Relaxed structures: CuGaSe2

In CuGaSe2, one Ga atom in 8 was replaced by V, Mo or Ru. All runs used one cell of 32 atoms, in which the atoms and the lattice relaxed.

V substituting for Ga in CuGaSe2 (I-42d), 1 in 8, spin-polarized, relaxed in r2SCAN (VASP):
{"group": "I-4", "cell": {"a": 7.933, "c": 22.235}, "sites": [["Cu", "4e", 0, 0, 0.2505], ["Cu", "4f", 0, 0.5, 0.5013], ["Cu", "8g", 0.248, 0.2497, 0.6252], ["Ga", "2a", 0, 0, 0], ["Ga", "2b", 0, 0, 0.5], ["Ga", "2c", 0, 0.5, 0.25], ["Ga", "8g", 0.247, 0.2507, 0.3754], ["Se", "8g", 0.0004, 0.7525, 0.6871], ["Se", "8g", 0.0008, 0.7491, 0.9371], ["Se", "8g", 0.0023, 0.2484, 0.1875], ["Se", "8g", 0.0037, 0.7469, 0.4382], ["V", "2d", 0, 0.5, 0.75]]}

V substituting for Ga in CuGaSe2 (I-42d), 1 in 8, spin-polarized, relaxed in PBEsol (VASP):
{"group": "I-4", "cell": {"a": 7.879, "c": 22.149}, "sites": [["Cu", "4e", 0, 0, 0.2508], ["Cu", "4f", 0, 0.5, 0.501], ["Cu", "8g", 0.248, 0.25, 0.6255], ["Ga", "2a", 0, 0, 0], ["Ga", "2b", 0, 0, 0.5], ["Ga", "2c", 0, 0.5, 0.25], ["Ga", "8g", 0.2474, 0.25, 0.3752], ["Se", "8g", 0.0018, 0.2481, 0.688], ["Se", "8g", 0.0032, 0.7468, 0.9371], ["Se", "8g", 0.0041, 0.2461, 0.1876], ["Se", "8g", 0.0061, 0.7453, 0.4379], ["V", "2d", 0, 0.5, 0.75]]}

Mo substituting for Ga in CuGaSe2 (I-42d), 1 in 8, spin-polarized, relaxed in r2SCAN (VASP):
{"group": "I-4", "cell": {"a": 7.928, "c": 22.325}, "sites": [["Cu", "4e", 0, 0, 0.2502], ["Cu", "4f", 0, 0.5, 0.5021], ["Cu", "8g", 0.2483, 0.2512, 0.6249], ["Ga", "2a", 0, 0, 0], ["Ga", "2b", 0, 0, 0.5], ["Ga", "2c", 0, 0.5, 0.25], ["Ga", "8g", 0.244, 0.2511, 0.3757], ["Mo", "2d", 0, 0.5, 0.75], ["Se", "8g", 0.0005, 0.2503, 0.9369], ["Se", "8g", 0.0007, 0.2471, 0.6872], ["Se", "8g", 0.0025, 0.2487, 0.1875], ["Se", "8g", 0.0065, 0.7463, 0.4388]]}

Mo substituting for Ga in CuGaSe2 (I-42d), 1 in 8, spin-polarized, relaxed in PBEsol (VASP):
{"group": "I-4", "cell": {"a": 7.881, "c": 22.242}, "sites": [["Cu", "4e", 0, 0, 0.2501], ["Cu", "4f", 0, 0.5, 0.5017], ["Cu", "8g", 0.2482, 0.7489, 0.8749], ["Ga", "2a", 0, 0, 0], ["Ga", "2b", 0, 0, 0.5], ["Ga", "2c", 0, 0.5, 0.25], ["Ga", "8g", 0.2439, 0.2501, 0.3756], ["Mo", "2d", 0, 0.5, 0.75], ["Se", "8g", 0.0015, 0.7473, 0.937], ["Se", "8g", 0.0036, 0.2472, 0.688], ["Se", "8g", 0.004, 0.2466, 0.1876], ["Se", "8g", 0.0093, 0.7446, 0.4386]]}

Ru substituting for Ga in CuGaSe2 (I-42d), 1 in 8, spin-polarized, relaxed in r2SCAN (VASP):
{"group": "I-4", "cell": {"a": 7.939, "c": 22.078}, "sites": [["Cu", "4e", 0, 0, 0.251], ["Cu", "4f", 0, 0.5, 0.5009], ["Cu", "8g", 0.2458, 0.2502, 0.6254], ["Ga", "2a", 0, 0, 0], ["Ga", "2b", 0, 0, 0.5], ["Ga", "2c", 0, 0.5, 0.25], ["Ga", "8g", 0.2464, 0.2464, 0.374], ["Ru", "2d", 0, 0.5, 0.75], ["Se", "8g", 0.0001, 0.2517, 0.9368], ["Se", "8g", 0.0019, 0.2485, 0.1873], ["Se", "8g", 0.0036, 0.2486, 0.6896], ["Se", "8g", 0.0043, 0.7477, 0.4378]]}

Ru substituting for Ga in CuGaSe2 (I-42d), 1 in 8, spin-polarized, relaxed in PBEsol (VASP):
{"group": "I-4", "cell": {"a": 7.882, "c": 22.052}, "sites": [["Cu", "4e", 0, 0, 0.2516], ["Cu", "4f", 0, 0.5, 0.5006], ["Cu", "8g", 0.2481, 0.2505, 0.6254], ["Ga", "2a", 0, 0, 0], ["Ga", "2b", 0, 0, 0.5], ["Ga", "2c", 0, 0.5, 0.25], ["Ga", "8g", 0.2455, 0.753, 0.6261], ["Ru", "2d", 0, 0.5, 0.75], ["Se", "8g", 0.0022, 0.746, 0.937], ["Se", "8g", 0.0031, 0.2458, 0.1877], ["Se", "8g", 0.0064, 0.7459, 0.4375], ["Se", "8g", 0.007, 0.2504, 0.6899]]}
